TiSiO4 (P-421m)

TiSiO4 was built from GeSiO4 (P-421m; itself made from SiO2 by substitution) by replacing Ge by Ti.

Method
Our DFT code relaxed the cell in PBE, with our DFT code's soft PAW datasets, plane waves to 420 eV, Gaussian smearing of 0.02 eV. That geometry also served for G0W0@PBE (VASP). A copy was also relaxed with the machine-learned potential MACE-MPA-0.

The G0W0@PBE gap is rough, as its k-mesh is coarse.

Properties
Property | Method and value
Band gap (eV) | PBE gives 1.62, G0W0@PBE gives 3.37
Formation energy (eV/atom) | PBE gives −2.732, MACE-MPA-0 gives −2.926
Volume per atom (Å³) | PBE gives 9.31, MACE-MPA-0 gives 9.21
Bulk modulus (GPa) | MACE-MPA-0 gives 249
Harmonic-mean electron mass (m_e) | PBE gives 2.138
Harmonic-mean hole mass (m_e) | PBE gives 2.01

In PBE the gap is direct; the valence edge is mainly O p; the conduction edge is mainly Ti d.

Stability
At 0 K, PBE finds it unstable, with imaginary vibration at the zone centre (down to 73i cm⁻¹), though r2SCAN+D3(BJ)-ATM in our DFT code finds no imaginary vibration at the zone centre.

Structure
{"space_group": "P-421m (No. 113)", "abc_angstrom": [4.416, 4.416, 5.727], "angles": [90, 90, 90], "sites": [["O", "4e", 0.3001, 0.1999, 0.1097], ["O", "4e", 0.3136, 0.1864, 0.648], ["Si", "2c", 0, 0.5, 0.1173], ["Ti", "2c", 0.5, 0, 0.3702]]}

Ti has 6 O at 1.95 to 1.97 Å; Si has 6 O at 1.78 to 1.87 Å.

Computing times, on virtual CPUs of a shared Intel Xeon (Granite Rapids) server
Method | k-points | One run
PBE (our DFT code) | 5×5×4 | 24 s on 1 CPU
r2SCAN+D3(BJ)-ATM (our DFT code) | 5×5×4 | 27 s on 1 CPU
HSEsol (our DFT code) | 3×3×2 | 47 s on 1 CPU
G0W0@PBE (VASP) | 3×3×2 | not given
MACE-MPA-0 | n/a | under 1 s on 1 CPU
One run is the wall time to compute the 12-atom cell from scratch, at fixed geometry with those k-points, plus any analysis of its bands, orbitals and charges, which differs between methods.